Crystal record: Rb3YCl6 (R-3)

Rb3YCl6 was derived from Rb3LaCl6 (R-3) by replacing La by Y.

We optimised the atoms and lattice with plane-wave HSE06 in our DFT code, keeping the symmetry. For comparison we relaxed it with r2SCAN (our DFT code) and the machine-learned potential SevenNet-0.

Computing times, on virtual CPUs of a shared AMD EPYC server
Method | k-points | One run
HSE06 (our DFT code) | 4×4×4 | 57 s on 2 CPUs
r2SCAN (our DFT code) | 4×4×4 | 42 s on 1 CPU
r2SCAN+D3(BJ)-ATM (our DFT code) | 4×4×4 | 18 s on 1 CPU
HISS (our DFT code) | 2×2×2 | 43 s on 1 CPU
SevenNet-0 | n/a | under 1 s on 1 CPU
One run is the wall time to compute the 10-atom cell from scratch, at fixed geometry with those k-points, plus any analysis of its bands, orbitals and charges, which differs between methods. Semilocal runs correct the energies, forces and stresses of HISS (our DFT code) for a coarse k-mesh, and a single run's time leaves them out.

The crystal is trigonal (R-3). Its primitive cell in POSCAR format:
Rb3YCl6
1.0
4.0659 2.3475 6.3446
-4.0659 2.3475 6.3446
0 -4.6949 6.3446
Cl Rb Y
6 3 1
Direct
0.6213 0.8227 0.3007
0.3787 0.1773 0.6993
0.3007 0.6213 0.8227
0.6993 0.3787 0.1773
0.8227 0.3007 0.6213
0.1773 0.6993 0.3787
0 0 0
0.2747 0.2747 0.2747
0.7253 0.7253 0.7253
0.5 0.5 0.5

Rb has 6 Cl at 3.27 to 3.47 Å; Y has 6 Cl at 2.64 Å.

Band gap (eV): HSE06 gives 6.45, r2SCAN gives 5.82
Formation energy (eV/atom): HSE06 gives −2.309, r2SCAN gives −2.451, SevenNet-0 gives −2.221
Volume per atom (Å³): HSE06 gives 36.33, r2SCAN gives 35.48, SevenNet-0 gives 36.43
Harmonic-mean electron mass (m_e): r2SCAN gives 0.648

In HSE06 the gap is indirect. LDA in the program GPAW disagrees on the volume per atom, giving 31.90 Å³. The hybrid HISS in our DFT code disagrees on the harmonic-mean electron mass, giving 0.480 m_e.

At 0 K, HSE06 finds no imaginary vibration at the zone centre, though SevenNet-0 finds it unstable against strain.